Relaxed structures: LaIr4Zn8

In LaIr4Zn8, one Zn atom in 16 (next to 4 Ir and 6 Zn) was replaced by In or Hg. All runs used one cell of 26 atoms, in which the atoms and the lattice relaxed.

LaIr4Zn8 (C2/m), relaxed in r2SCAN (VASP):
{"group": "C2/m", "cell": {"a": 10.251, "b": 8.605, "c": 5.588, "beta": 122.97}, "sites": [["Ir", "4e", 0.25, 0.25, 0], ["Ir", "4f", 0.25, 0.25, 0.5], ["La", "2a", 0, 0, 0], ["Zn", "4g", 0, 0.3422, 0], ["Zn", "4h", 0, 0.2315, 0.5], ["Zn", "4i", 0.1571, 0.5, 0.657], ["Zn", "4i", 0.231, 0, 0.7307]]}

LaIr4Zn8 (C2/m), relaxed in PBEsol (VASP):
{"group": "C2/m", "cell": {"a": 10.192, "b": 8.565, "c": 5.535, "beta": 122.85}, "sites": [["Ir", "4e", 0.25, 0.25, 0], ["Ir", "4f", 0.25, 0.25, 0.5], ["La", "2a", 0, 0, 0], ["Zn", "4g", 0, 0.3431, 0], ["Zn", "4h", 0, 0.2294, 0.5], ["Zn", "4i", 0.1564, 0.5, 0.6566], ["Zn", "4i", 0.2293, 0, 0.7294]]}

In substituting for Zn (next to 4 Ir and 6 Zn) in LaIr4Zn8 (C2/m), 1 in 16, relaxed in r2SCAN (VASP):
26
Lattice="4.3192 4.3569 -2.8035 -4.3192 4.3569 2.8035 8.6377 0 5.6059" pbc="T T T"
Zn 4.327 2.263 0
In 2.365 4.357 0
Zn 4.327 6.451 0
Zn 6.296 4.357 0.051
Ir 2.159 2.109 1.424
Ir 6.476 2.172 1.412
Ir 6.476 6.541 1.412
Ir 2.159 6.605 1.424
Zn 10.019 4.357 2.727
Zn 4.307 1.387 2.809
Zn -1.349 4.357 2.809
La 4.354 4.357 2.847
Zn 7.29 4.357 2.782
Zn 4.307 7.326 2.809
Zn 1.393 4.357 2.882
Ir 6.466 2.177 4.191
Ir 6.466 6.537 4.191
Zn 4.313 2.323 5.604
Zn 8.594 2.944 5.609
Zn 2.302 4.357 5.607
Zn 6.325 4.357 5.554
Zn 8.594 5.77 5.609
Zn 4.313 6.391 5.604
Ir 6.458 2.246 6.988
Ir 6.458 6.468 6.988
La 4.374 4.357 8.363

In substituting for Zn (next to 4 Ir and 6 Zn) in LaIr4Zn8 (C2/m), 1 in 16, relaxed in PBEsol (VASP):
26
Lattice="4.3004 4.3353 -2.7766 -4.3004 4.3353 2.7766 8.5999 0 5.5518" pbc="T T T"
Zn 4.308 2.263 0.001
In 2.379 4.335 0.004
Zn 4.308 6.408 0.001
Zn 6.232 4.335 0.057
Ir 2.147 2.094 1.407
Ir 6.448 2.161 1.399
Ir 6.448 6.51 1.399
Ir 2.147 6.577 1.407
La -4.242 4.335 2.74
Zn 9.971 4.335 2.704
Zn 4.284 1.371 2.784
Zn -1.329 4.335 2.778
Zn 1.379 4.335 2.844
La 4.335 4.335 2.824
Zn 7.268 4.335 2.766
Zn 4.284 7.299 2.784
Ir 6.436 2.166 4.151
Ir 6.436 6.504 4.151
Zn 4.293 2.326 5.55
Zn 8.562 2.942 5.54
Zn 6.274 4.335 5.503
Zn 8.562 5.729 5.54
Zn 4.293 6.345 5.55
Zn 2.311 4.335 5.554
Ir 6.433 2.233 6.92
Ir 6.433 6.437 6.92

Hg substituting for Zn (next to 4 Ir and 6 Zn) in LaIr4Zn8 (C2/m), 1 in 16, relaxed in r2SCAN (VASP):
26
Lattice="4.306 4.3735 -2.8011 -4.306 4.3735 2.8011 8.6092 0 5.5978" pbc="T T T"
Zn 4.3 2.263 0.002
Hg 2.448 4.373 0.004
Zn 4.3 6.484 0.002
Zn 6.279 4.373 0.064
Ir 2.129 2.079 1.417
Ir 6.444 2.176 1.41
Ir 6.444 6.571 1.41
Ir 2.129 6.668 1.417
Zn 9.971 4.373 2.733
Zn 4.284 1.41 2.82
La -4.252 4.373 2.79
Zn -1.335 4.373 2.788
La 4.327 4.373 2.823
Zn 7.269 4.373 2.795
Zn 4.284 7.337 2.82
Zn 1.37 4.373 2.869
Ir 6.439 2.18 4.191
Ir 6.439 6.567 4.191
Zn 6.31 4.373 5.536
Zn 4.291 2.339 5.598
Zn 8.603 2.947 5.566
Zn 2.289 4.373 5.608
Zn 8.603 5.8 5.566
Zn 4.291 6.408 5.598
Ir 6.436 2.289 6.975
Ir 6.436 6.458 6.975

Hg substituting for Zn (next to 4 Ir and 6 Zn) in LaIr4Zn8 (C2/m), 1 in 16, relaxed in PBEsol (VASP):
26
Lattice="4.2887 4.3484 -2.7746 -4.2887 4.3484 2.7746 8.5753 0 5.5457" pbc="T T T"
Zn 4.282 2.264 0.007
Hg 2.452 4.348 -0.001
Zn 4.282 6.432 0.007
Zn 6.229 4.348 0.066
Ir 2.119 2.072 1.404
Ir 6.422 2.165 1.395
Ir 6.422 6.532 1.395
Ir 2.119 6.625 1.404
Zn 9.928 4.348 2.725
Zn 4.272 1.384 2.789
La -4.235 4.348 2.757
Zn -1.322 4.348 2.771
Zn 1.358 4.348 2.82
La 4.306 4.348 2.795
Zn 7.244 4.348 2.776
Zn 4.272 7.313 2.789
Ir 6.417 2.165 4.152
Ir 6.417 6.532 4.152
Zn 4.275 2.342 5.542
Zn 8.569 2.948 5.524
Zn 2.301 4.348 5.549
Zn 6.264 4.348 5.48
Zn 8.569 5.749 5.524
Zn 4.275 6.355 5.542
Ir 6.409 2.274 6.911
Ir 6.409 6.422 6.911
